Relaxed structures: WMo3C4

One point defect at a time was put into WMo3C4: C vacancy (next to 4 Mo and 2 W); Mo vacancy (site 3 of 3); Mo-on-W antisite. The perfect cell has 32 atoms. Its lattice was held, and the atoms relaxed.

WMo3C4 (Pmn21), relaxed in PBEsol:
{"group": "Pmn2_1", "cell": {"a": 2.893, "b": 11.249, "c": 5.012}, "sites": [["C", "2a", 0, 0.0001, 0.6667], ["C", "2a", 0, 0.2502, 0.6657], ["C", "2a", 0, 0.5003, 0.6667], ["C", "2a", 0, 0.7495, 0.6676], ["Mo", "2a", 0, 0.1255, 0.0009], ["Mo", "2a", 0, 0.3752, 0.9998], ["Mo", "2a", 0, 0.6245, 0.0002], ["W", "2a", 0, 0.8748, 0.9991]]}

A neutral C vacancy (next to 4 Mo and 2 W) in WMo3C4 (Pmn21), 32-atom cell, relaxed in r2SCAN:
31
Lattice="-5.8217 0 0 2.9108 0 5.0429 0 11.2925 0" pbc="T T T"
Mo -2.915 4.268 0.007
Mo 0.004 4.268 0.007
Mo -5.818 7.061 0.002
Mo -2.915 7.061 0.002
Mo -5.817 9.874 0.005
Mo -2.915 9.874 0.005
C -4.366 0.004 0.838
C -1.455 0.008 0.826
C -1.455 2.82 0.824
C -4.366 5.642 0.843
C -1.455 5.64 0.829
C -4.366 8.466 0.846
C -1.455 8.465 0.846
Mo -4.366 1.391 2.515
Mo -1.455 1.422 2.527
Mo -1.455 4.232 2.525
Mo 1.455 4.267 2.522
Mo -4.366 7.058 2.518
Mo -1.455 7.064 2.522
W -4.366 9.878 2.509
W -1.455 9.87 2.514
C -2.922 0.005 3.365
C 0.011 0.005 3.365
C -2.917 2.826 3.377
C 0.007 2.826 3.377
C -2.924 5.635 3.372
C 0.013 5.635 3.372
C -2.91 8.47 3.354
C -0.001 8.47 3.354
W -2.911 1.381 5.036
W 0 1.381 5.036

A neutral C vacancy (next to 4 Mo and 2 W) in WMo3C4 (Pmn21), 32-atom cell, relaxed in PBEsol:
31
Lattice="-5.7853 0 0 2.8926 0 5.0116 0 11.2486 0" pbc="T T T"
Mo -5.781 4.249 0.006
Mo -2.897 4.249 0.006
Mo -5.781 7.032 0.001
Mo -2.896 7.032 0.001
Mo -5.781 9.836 0.005
Mo -2.897 9.836 0.005
C -4.339 0.004 0.834
C -1.446 0.007 0.822
C -1.446 2.813 0.82
C -4.339 5.619 0.837
C -1.446 5.619 0.822
C -4.339 8.431 0.839
C -1.446 8.43 0.839
Mo -4.339 1.389 2.5
Mo -1.446 1.417 2.511
Mo -4.339 4.247 2.503
Mo -1.446 4.217 2.508
Mo -4.339 7.029 2.502
Mo -1.446 7.035 2.506
W -4.339 9.839 2.495
W -1.446 9.832 2.5
C -2.904 0.006 3.345
C 0.012 0.006 3.345
C -2.893 8.434 3.336
C 0 8.434 3.336
C -2.9 2.817 3.354
C 0.007 2.817 3.354
C -2.906 5.614 3.351
C 0.013 5.614 3.351
W -2.89 1.381 5.007
W -0.002 1.381 5.007

A neutral Mo vacancy (site 3 of 3) in WMo3C4 (Pmn21), 32-atom cell, relaxed in r2SCAN:
31
Lattice="-5.8217 0 0 2.9108 0 5.0429 0 11.2925 0" pbc="T T T"
Mo -2.911 4.24 0.045
Mo -2.911 7.044 0
Mo -2.911 9.877 0.001
Mo 0 9.876 0.005
C -4.372 0.02 0.837
C -1.449 0.02 0.837
C -4.372 8.447 0.843
C -1.45 8.447 0.843
C -4.297 2.784 0.879
C -1.525 2.784 0.879
C -4.288 5.685 0.885
C -1.533 5.685 0.885
Mo -1.457 1.429 2.525
Mo 1.457 1.429 2.525
Mo -4.329 4.235 2.497
Mo -1.493 4.235 2.497
Mo -4.365 7.041 2.521
Mo -1.457 7.041 2.521
W -1.453 9.881 2.518
W 1.453 9.881 2.518
C -2.911 2.79 3.289
C -2.911 5.682 3.269
C -2.911 0.015 3.368
C 0 2.859 3.371
C 0 5.612 3.362
C -2.911 8.452 3.361
C 0 8.507 3.356
C 0 11.257 3.362
W 0 1.426 5.038
W -2.911 1.512 5.038
Mo -2.911 6.953 5.042

A neutral Mo vacancy (site 3 of 3) in WMo3C4 (Pmn21), 32-atom cell, relaxed in PBEsol:
31
Lattice="-5.7853 0 0 2.8926 0 5.0116 0 11.2486 0" pbc="T T T"
Mo -2.893 4.224 0.041
Mo -2.893 9.838 0.002
Mo 0 9.837 0.004
C -4.347 0.019 0.831
C -1.439 0.019 0.831
C -4.346 8.412 0.835
C -1.439 8.412 0.835
C -4.27 2.781 0.875
C -1.515 2.781 0.875
C -4.261 5.66 0.88
C -1.524 5.66 0.88
Mo -1.447 1.424 2.509
Mo 1.447 1.424 2.509
Mo -4.305 4.219 2.484
Mo -1.48 4.219 2.484
Mo -1.446 7.013 2.507
Mo 1.446 7.013 2.507
W -1.445 9.842 2.502
W 1.445 9.842 2.502
C -2.893 5.656 3.249
C -2.893 0.017 3.349
C -2.893 2.784 3.265
C 0 2.846 3.347
C 0 5.594 3.341
C -2.893 8.415 3.344
C 0 8.468 3.337
C 0 11.216 3.341
W 0 1.42 5.006
W -2.893 1.502 5.007
Mo -2.893 6.93 5.01
Mo 0 7.017 5.011

A neutral Mo-on-W antisite in WMo3C4 (Pmn21), 32-atom cell, relaxed in r2SCAN:
32
Lattice="-5.8217 0 0 2.9108 0 5.0429 0 11.2925 0" pbc="T T T"
Mo -2.911 4.239 0
Mo 0 4.235 0.001
Mo -2.911 9.877 0.004
Mo 0 9.88 0.005
C -4.361 0.002 0.843
C -1.461 0.002 0.843
C -4.361 2.822 0.837
C -1.461 2.822 0.837
C -4.367 5.648 0.84
C -1.455 5.648 0.84
C -4.367 8.466 0.847
C -1.455 8.466 0.847
Mo -4.362 1.416 2.524
Mo -1.459 1.416 2.524
Mo -1.455 4.235 2.521
Mo 1.455 4.235 2.521
Mo -1.456 7.053 2.522
Mo 1.456 7.053 2.522
W -4.367 9.881 2.516
W -1.455 9.881 2.516
C 0 0 3.362
C -2.911 2.828 3.363
C 0 2.825 3.369
C -2.911 5.642 3.363
C 0 5.645 3.362
C -2.911 8.472 3.356
C 0 8.469 3.355
C -2.911 11.29 3.356
Mo -2.911 1.413 5.038
W 0 1.412 5.042
Mo 0 7.057 5.042
Mo 2.911 7.057 5.042

A neutral Mo-on-W antisite in WMo3C4 (Pmn21), 32-atom cell, relaxed in PBEsol:
32
Lattice="-5.7853 0 0 2.8926 0 5.0116 0 11.2486 0" pbc="T T T"
Mo -2.893 4.223 0
Mo 0 4.219 0.001
Mo -2.893 9.838 0.004
Mo 0 9.842 0.004
C -4.335 0.002 0.837
C -1.45 0.002 0.837
C -4.335 2.813 0.832
C -1.45 2.813 0.832
C -4.34 5.626 0.835
C -1.446 5.626 0.835
C -4.34 8.432 0.839
C -1.446 8.432 0.839
Mo -4.336 1.411 2.508
Mo -1.45 1.411 2.508
Mo -1.446 4.219 2.505
Mo 1.446 4.219 2.505
Mo -1.446 7.025 2.507
Mo 1.446 7.025 2.507
W -4.34 9.842 2.501
W -1.446 9.842 2.501
C -2.893 0 3.337
C 0 0.001 3.341
C -2.893 2.817 3.342
C 0 2.816 3.346
C -2.893 5.62 3.342
C 0 5.623 3.341
C -2.893 8.436 3.337
C 0 8.433 3.336
Mo -2.893 1.408 5.007
W 0 1.408 5.011
Mo 0 7.029 5.011
Mo 2.893 7.029 5.011
